Relaxed structures: Ta3V2CN4

In Ta3V2CN4, every V atom was replaced by Ti or Nb. Each began in the structure of Ta3V2CN4, and the atoms and the lattice relaxed within its symmetry.

Ta3V2CN4 (P-6m2), relaxed in r2SCAN-L (VASP):
{"group": "P-6m2", "cell": {"a": 2.901, "c": 13.973}, "sites": [["C", "1e", "2/3", "1/3", 0], ["N", "2i", "2/3", "1/3", 0.1901], ["N", "2i", "2/3", "1/3", 0.3961], ["Ta", "1b", 0, 0, 0.5], ["Ta", "2g", 0, 0, 0.2911], ["V", "2g", 0, 0, 0.0924]]}

Ta3V2CN4 (P-6m2), relaxed in SCAN (VASP):
{"group": "P-6m2", "cell": {"a": 2.884, "c": 13.902}, "sites": [["C", "1e", "2/3", "1/3", 0], ["N", "2i", "2/3", "1/3", 0.1907], ["N", "2i", "2/3", "1/3", 0.3963], ["Ta", "1b", 0, 0, 0.5], ["Ta", "2g", 0, 0, 0.2914], ["V", "2g", 0, 0, 0.0929]]}

Ta3Ti2CN4 (P-6m2), spin-polarized, relaxed in PBEsol (our DFT code):
{"group": "P-6m2", "cell": {"a": 2.931, "c": 13.977}, "sites": [["C", "1e", "2/3", "1/3", 0], ["N", "2i", "2/3", "1/3", 0.1975], ["N", "2i", "2/3", "1/3", 0.3981], ["Ta", "1b", 0, 0, 0.5], ["Ta", "2g", 0, 0, 0.2945], ["Ti", "2g", 0, 0, 0.0947]]}

Ta3Ti2CN4 (P-6m2), spin-polarized, relaxed in r2SCAN-L (VASP):
{"group": "P-6m2", "cell": {"a": 2.955, "c": 14.127}, "sites": [["C", "1e", "2/3", "1/3", 0], ["N", "2i", "2/3", "1/3", 0.1979], ["N", "2i", "2/3", "1/3", 0.3982], ["Ta", "1b", 0, 0, 0.5], ["Ta", "2g", 0, 0, 0.2947], ["Ti", "2g", 0, 0, 0.0947]]}

Ta3Ti2CN4 (P-6m2), spin-polarized, relaxed in SCAN (VASP):
{"group": "P-6m2", "cell": {"a": 2.939, "c": 14.06}, "sites": [["C", "1e", "2/3", "1/3", 0], ["N", "2i", "2/3", "1/3", 0.1986], ["N", "2i", "2/3", "1/3", 0.3984], ["Ta", "1b", 0, 0, 0.5], ["Ta", "2g", 0, 0, 0.2952], ["Ti", "2g", 0, 0, 0.0949]]}

Ta3Nb2CN4 (P-6m2), relaxed in PBEsol (our DFT code) (doubtful: two programs disagree under PBEsol):
{"group": "P-6m2", "cell": {"a": 2.946, "c": 14.307}, "sites": [["C", "1e", "2/3", "1/3", 0], ["N", "2i", "2/3", "1/3", 0.2031], ["N", "2i", "2/3", "1/3", 0.4004], ["Nb", "2g", 0, 0, 0.0991], ["Ta", "1b", 0, 0, 0.5], ["Ta", "2g", 0, 0, 0.2998]]}

Ta3Nb2CN4 (P-6m2), relaxed in r2SCAN-L (VASP):
{"group": "P-6m2", "cell": {"a": 2.97, "c": 14.437}, "sites": [["C", "1e", "2/3", "1/3", 0], ["N", "2i", "2/3", "1/3", 0.203], ["N", "2i", "2/3", "1/3", 0.4004], ["Nb", "2g", 0, 0, 0.0987], ["Ta", "1b", 0, 0, 0.5], ["Ta", "2g", 0, 0, 0.2996]]}

Ta3Nb2CN4 (P-6m2), relaxed in SCAN (VASP):
{"group": "P-6m2", "cell": {"a": 2.953, "c": 14.361}, "sites": [["C", "1e", "2/3", "1/3", 0], ["N", "2i", "2/3", "1/3", 0.2037], ["N", "2i", "2/3", "1/3", 0.4006], ["Nb", "2g", 0, 0, 0.0989], ["Ta", "1b", 0, 0, 0.5], ["Ta", "2g", 0, 0, 0.3001]]}

Ta3Ti2CN4 (P-6m2), held on the lattice of Ta3V2CN4, spin-polarized, relaxed in r2SCAN (our DFT code):
{"group": "P-6m2", "cell": {"a": 2.892, "c": 13.91}, "sites": [["C", "1e", "2/3", "1/3", 0], ["N", "2i", "2/3", "1/3", 0.1968], ["N", "2i", "2/3", "1/3", 0.3979], ["Ta", "1b", 0, 0, 0.5], ["Ta", "2g", 0, 0, 0.2945], ["Ti", "2g", 0, 0, 0.0948]]}

Ta3Ti2CN4 (P-6m2), held on the lattice of Ta3V2CN4, spin-polarized, relaxed in PBEsol (our DFT code):
{"group": "P-6m2", "cell": {"a": 2.876, "c": 13.848}, "sites": [["C", "1e", "2/3", "1/3", 0], ["N", "2i", "2/3", "1/3", 0.1961], ["N", "2i", "2/3", "1/3", 0.3977], ["Ta", "1b", 0, 0, 0.5], ["Ta", "2g", 0, 0, 0.2941], ["Ti", "2g", 0, 0, 0.0947]]}

Ta3Ti2CN4 (P-6m2), held on the lattice of Ta3V2CN4, spin-polarized, relaxed in r2SCAN-L (VASP):
{"group": "P-6m2", "cell": {"a": 2.901, "c": 13.973}, "sites": [["C", "1e", "2/3", "1/3", 0], ["N", "2i", "2/3", "1/3", 0.1965], ["N", "2i", "2/3", "1/3", 0.3978], ["Ta", "1b", 0, 0, 0.5], ["Ta", "2g", 0, 0, 0.2943], ["Ti", "2g", 0, 0, 0.0947]]}

Ta3Ti2CN4 (P-6m2), held on the lattice of Ta3V2CN4, spin-polarized, relaxed in SCAN (VASP):
{"group": "P-6m2", "cell": {"a": 2.884, "c": 13.902}, "sites": [["C", "1e", "2/3", "1/3", 0], ["N", "2i", "2/3", "1/3", 0.197], ["N", "2i", "2/3", "1/3", 0.3979], ["Ta", "1b", 0, 0, 0.5], ["Ta", "2g", 0, 0, 0.2947], ["Ti", "2g", 0, 0, 0.0948]]}
